Relaxed structures: WSiC2

In WSiC2 at 5 GPa, every W atom was replaced by V, Mo or Ta. Each began in the structure of WSiC2, and the atoms and the lattice relaxed at 5 GPa within its symmetry.

VSiC2 (P63mc), at 5 GPa, relaxed in PBEsol:
{"group": "P6_3mc", "cell": {"a": 3.077, "c": 10.356}, "sites": [["C", "2a", 0, 0, 0.4934], ["C", "2b", "1/3", "2/3", 0.2555], ["Si", "2b", "1/3", "2/3", 0.4407], ["V", "2a", 0, 0, 0.1864]]}

MoSiC2 (P63mc), at 5 GPa, relaxed in PBEsol:
{"group": "P6_3mc", "cell": {"a": 3.062, "c": 11.064}, "sites": [["C", "2a", 0, 0, 0.4909], ["C", "2b", "1/3", "2/3", 0.2661], ["Mo", "2a", 0, 0, 0.1792], ["Si", "2b", "1/3", "2/3", 0.4398]]}

TaSiC2 (P63mc), at 5 GPa, relaxed in PBEsol:
{"group": "P6_3mc", "cell": {"a": 3.178, "c": 10.877}, "sites": [["C", "2a", 0, 0, 0.4864], ["C", "2b", "1/3", "2/3", 0.2636], ["Si", "2b", "1/3", "2/3", 0.4414], ["Ta", "2a", 0, 0, 0.1846]]}
